Relaxed structures: HfZr2TiN4

In HfZr2TiN4, every Ti atom was replaced by V or Mo. Each began in the structure of HfZr2TiN4, and the atoms and the lattice relaxed within its symmetry.

HfZr2TiN4 (Pmm2), relaxed in PBEsol (VASP):
{"group": "Pmm2", "cell": {"a": 3.154, "b": 4.471, "c": 6.315}, "sites": [["Hf", "1d", 0.5, 0.5, 0.745], ["N", "1b", 0, 0.5, 0.506], ["N", "1b", 0, 0.5, 0.9936], ["N", "1c", 0.5, 0, 0.2619], ["N", "1c", 0.5, 0, 0.7391], ["Ti", "1a", 0, 0, 0.4977], ["Zr", "1a", 0, 0, 0.0018], ["Zr", "1d", 0.5, 0.5, 0.2548]]}

HfZr2TiN4 (Pmm2), relaxed in LDA (Quantum ESPRESSO):
{"group": "Pmm2", "cell": {"a": 3.133, "b": 4.442, "c": 6.274}, "sites": [["Hf", "1d", 0.5, 0.5, 0.745], ["N", "1b", 0, 0.5, 0.5054], ["N", "1b", 0, 0.5, 0.9942], ["N", "1c", 0.5, 0, 0.2622], ["N", "1c", 0.5, 0, 0.7387], ["Ti", "1a", 0, 0, 0.4979], ["Zr", "1a", 0, 0, 0.0017], ["Zr", "1d", 0.5, 0.5, 0.2548]]}

HfZr2VN4 (Pmm2), spin-polarized, relaxed in PBEsol (VASP):
{"group": "Pmm2", "cell": {"a": 3.142, "b": 4.469, "c": 6.265}, "sites": [["Hf", "1d", 0.5, 0.5, 0.7433], ["N", "1b", 0, 0.5, 0.5069], ["N", "1b", 0, 0.5, 0.9948], ["N", "1c", 0.5, 0, 0.2625], ["N", "1c", 0.5, 0, 0.7387], ["V", "1a", 0, 0, 0.4937], ["Zr", "1a", 0, 0, 0.0024], ["Zr", "1d", 0.5, 0.5, 0.2576]]}

HfZr2VN4 (Pmm2), spin-polarized, relaxed in LDA (SIESTA) (doubtful):
{"group": "Pmm2", "cell": {"a": 3.124, "b": 4.436, "c": 6.227}, "sites": [["Hf", "1d", 0.5, 0.5, 0.7432], ["N", "1b", 0, 0.5, 0.5068], ["N", "1b", 0, 0.5, 0.995], ["N", "1c", 0.5, 0, 0.263], ["N", "1c", 0.5, 0, 0.7381], ["V", "1a", 0, 0, 0.4935], ["Zr", "1a", 0, 0, 0.0023], ["Zr", "1d", 0.5, 0.5, 0.2582]]}

HfZr2MoN4 (Pmm2), unstable to distortion according to a learned potential, relaxed in LDA (Quantum ESPRESSO):
{"group": "Pmm2", "cell": {"a": 3.134, "b": 4.466, "c": 6.28}, "sites": [["Hf", "1d", 0.5, 0.5, 0.7456], ["Mo", "1a", 0, 0, 0.4908], ["N", "1b", 0, 0.5, 0.5098], ["N", "1b", 0, 0.5, 0.9967], ["N", "1c", 0.5, 0, 0.251], ["N", "1c", 0.5, 0, 0.7461], ["Zr", "1a", 0, 0, 0.0013], ["Zr", "1d", 0.5, 0.5, 0.2588]]}

HfZr2VN4 (Pmm2), held on the lattice of HfZr2TiN4, spin-polarized, relaxed in PBEsol (VASP):
{"group": "Pmm2", "cell": {"a": 3.153, "b": 4.471, "c": 6.315}, "sites": [["Hf", "1d", 0.5, 0.5, 0.743], ["N", "1b", 0, 0.5, 0.5073], ["N", "1b", 0, 0.5, 0.9945], ["N", "1c", 0.5, 0, 0.2622], ["N", "1c", 0.5, 0, 0.7394], ["V", "1a", 0, 0, 0.4929], ["Zr", "1a", 0, 0, 0.0026], ["Zr", "1d", 0.5, 0.5, 0.258]]}

HfZr2VN4 (Pmm2), held on the lattice of HfZr2TiN4, spin-polarized, relaxed in LDA (SIESTA) (doubtful):
{"group": "Pmm2", "cell": {"a": 3.137, "b": 4.448, "c": 6.285}, "sites": [["Hf", "1d", 0.5, 0.5, 0.7429], ["N", "1b", 0, 0.5, 0.5075], ["N", "1b", 0, 0.5, 0.9948], ["N", "1c", 0.5, 0, 0.2628], ["N", "1c", 0.5, 0, 0.7388], ["V", "1a", 0, 0, 0.4915], ["Zr", "1a", 0, 0, 0.0028], ["Zr", "1d", 0.5, 0.5, 0.2589]]}
